Orthorhombic K4FeBi2 from first principles

The starting structure is that of K4ZnBi2 (C2221), with Zn replaced by Fe.

VASP relaxed the atoms and the lattice in PBE, with PBE PAW potentials (K_sv, Fe_pv, Bi), a 520 eV cutoff, Gaussian smearing of 0.1 eV and 5×5×2 k-points along the computed cell's own vectors. The spins are collinear and spin–orbit coupling is left out, so no moment has an orbital part. An atom's moment is the part within a sphere round it, so the atoms' moments needn't add up to the cell's. In a test, such moments on V to Ni lay typically 0.2 to 0.4 μB from measured ordered moments. In a test, a search of spin orders like the one below ended with antiparallel spins for three in four known antiferromagnets, and with parallel ones for seven in eight ferromagnets.

Computing times, on virtual CPUs of a shared server
Method | k-points | Work | Runs | Total CPU time
PBE (VASP) | 5×5×2 | 1 cell of 14 atoms, relaxed | 5 | 8.1 h
A total includes any relaxation, mostly from another method's geometry, and further runs for band edges, spin states, other properties or references, whose cells and meshes can differ.

The PBE formation energy is against the pure elements, each relaxed by the same method, and has no fitted corrections. In a test on known compounds, such values lay typically 0.05 eV per atom from measured enthalpies, and over 0.18 in one case of ten. It doesn't show whether the crystal is stable against other compounds.

Net spin moment of the 14-atom cell: PBE gives 6.49 μB
Formation energy: PBE gives −0.057 eV/atom
Volume: PBE gives 41.72 Å³ per atom

In PBE the state given has parallel spins, and no gap or one of under 0.1 eV. Its spins started with sizes of 3 μB on Fe. The crystal was first relaxed from a start with parallel spins, and two other patterns of signs were then tried at that geometry. The first state is the one given. The nearest other had antiparallel spins that cancel, and lay 11 meV per atom of Fe above it. An order that wasn't tried may lie lower. The relaxation kept the symmetry of the atoms and their starting spins. Any distortions of under 0.02 Å were then averaged out.

The crystal is orthorhombic, C2221 (No. 20), with a = 6.218 Å, b = 10.718 Å, c = 17.529 Å. These and the sites are of the conventional cell, and the computed one has 14 atoms.

Element | Site | Position | Spin moment in PBE (μB)
K | 8c | 0.0123, 0.1669, 0.1127 | 0.00
K | 4a | 0.5137, 0, 0 | 0.01
K | 4b | 0, 0.5023, 1/4 | 0.00
Fe | 4b | 0, 0.1637, 3/4 | 3.09
Bi | 8c | 0.0136, 0.8329, 0.1035 | −0.02